Relaxed structures: In3GaSe3S

One point defect at a time was put into In3GaSe3S: In-on-Ga antisite; Se vacancy (site 1 of 3). The perfect cell has 32 atoms. Its lattice was held, and the atoms relaxed.

In3GaSe3S (P3m1), relaxed in LDA (CP2K):
{"group": "P3m1", "cell": {"a": 3.875, "c": 16.097}, "sites": [["Ga", "1a", 0, 0, 0.58], ["In", "1a", 0, 0, 0.4192], ["In", "1b", "1/3", "2/3", 0.0864], ["In", "1b", "1/3", "2/3", 0.9162], ["S", "1b", "1/3", "2/3", 0.3475], ["Se", "1b", "1/3", "2/3", 0.6486], ["Se", "1c", "2/3", "1/3", 0.169], ["Se", "1c", "2/3", "1/3", 0.8331]]}

A neutral In-on-Ga antisite in In3GaSe3S (P3m1), 32-atom cell, relaxed in PBE+D3(BJ) (Quantum ESPRESSO):
{"group": "P3m1", "cell": {"a": 7.866, "c": 16.276}, "sites": [["Ga", "3d", 0.0043, 0.5021, 0.4183], ["In", "1a", 0, 0, 0.4215], ["In", "1a", 0, 0, 0.5914], ["In", "1c", "2/3", "1/3", 0.0853], ["In", "1c", "2/3", "1/3", 0.9137], ["In", "3d", 0.002, 0.501, 0.5805], ["In", "3d", 0.1657, 0.3313, 0.084], ["In", "3d", 0.1659, 0.3318, 0.913], ["S", "1c", "2/3", "1/3", 0.6498], ["S", "3d", 0.1696, 0.3392, 0.6554], ["Se", "1b", "1/3", "2/3", 0.165], ["Se", "1b", "1/3", "2/3", 0.8322], ["Se", "1c", "2/3", "1/3", 0.3529], ["Se", "3d", 0.1736, 0.3471, 0.3464], ["Se", "3d", 0.3331, 0.1665, 0.1679], ["Se", "3d", 0.3342, 0.1671, 0.8305]]}

A neutral In-on-Ga antisite in In3GaSe3S (P3m1), 32-atom cell, relaxed in LDA (CP2K):
{"group": "P3m1", "cell": {"a": 7.751, "c": 16.097}, "sites": [["Ga", "3d", 0.3376, 0.1688, 0.4193], ["In", "1a", 0, 0, 0.0837], ["In", "1a", 0, 0, 0.9134], ["In", "1b", "1/3", "2/3", 0.4226], ["In", "1b", "1/3", "2/3", 0.5914], ["In", "3d", 0.0012, 0.5006, 0.913], ["In", "3d", 0.0016, 0.5008, 0.083], ["In", "3d", 0.3355, 0.1678, 0.5806], ["S", "1a", 0, 0, 0.6507], ["S", "3d", 0.503, 0.006, 0.6563], ["Se", "1a", 0, 0, 0.3534], ["Se", "1c", "2/3", "1/3", 0.1646], ["Se", "1c", "2/3", "1/3", 0.8316], ["Se", "3d", 0.1663, 0.3327, 0.8303], ["Se", "3d", 0.1667, 0.3334, 0.1668], ["Se", "3d", 0.5068, 0.0135, 0.3469]]}

A neutral Se vacancy (site 1 of 3) in In3GaSe3S (P3m1), 32-atom cell, relaxed in PBE+D3(BJ) (Quantum ESPRESSO):
{"group": "P3m1", "cell": {"a": 7.866, "c": 16.276}, "sites": [["Ga", "1c", "2/3", "1/3", 0.4235], ["Ga", "3d", 0.1667, 0.3335, 0.4208], ["In", "1b", "1/3", "2/3", 0.0811], ["In", "1b", "1/3", "2/3", 0.9102], ["In", "1c", "2/3", "1/3", 0.5866], ["In", "3d", 0.1668, 0.3336, 0.5827], ["In", "3d", 0.2936, 0.1468, 0.9075], ["In", "3d", 0.3252, 0.1626, 0.0819], ["S", "1b", "1/3", "2/3", 0.6537], ["S", "3d", 0.3295, 0.1648, 0.6556], ["Se", "1a", 0, 0, 0.1715], ["Se", "1b", "1/3", "2/3", 0.3524], ["Se", "3d", 0.3351, 0.1675, 0.3536], ["Se", "3d", 0.5006, 0.0012, 0.163], ["Se", "3d", 0.5023, 0.0046, 0.8317]]}

A neutral Se vacancy (site 1 of 3) in In3GaSe3S (P3m1), 32-atom cell, relaxed in LDA (CP2K):
{"group": "P3m1", "cell": {"a": 7.751, "c": 16.097}, "sites": [["Ga", "1c", "2/3", "1/3", 0.4242], ["Ga", "3d", 0.1668, 0.3336, 0.4218], ["In", "1b", "1/3", "2/3", 0.0796], ["In", "1b", "1/3", "2/3", 0.9096], ["In", "1c", "2/3", "1/3", 0.5862], ["In", "3d", 0.167, 0.334, 0.5828], ["In", "3d", 0.294, 0.147, 0.9079], ["In", "3d", 0.3251, 0.1625, 0.0809], ["S", "1b", "1/3", "2/3", 0.6549], ["S", "3d", 0.3299, 0.165, 0.656], ["Se", "1a", 0, 0, 0.1707], ["Se", "1b", "1/3", "2/3", 0.3529], ["Se", "3d", 0.3348, 0.1674, 0.3541], ["Se", "3d", 0.5004, 0.0009, 0.162], ["Se", "3d", 0.5026, 0.0051, 0.8313]]}
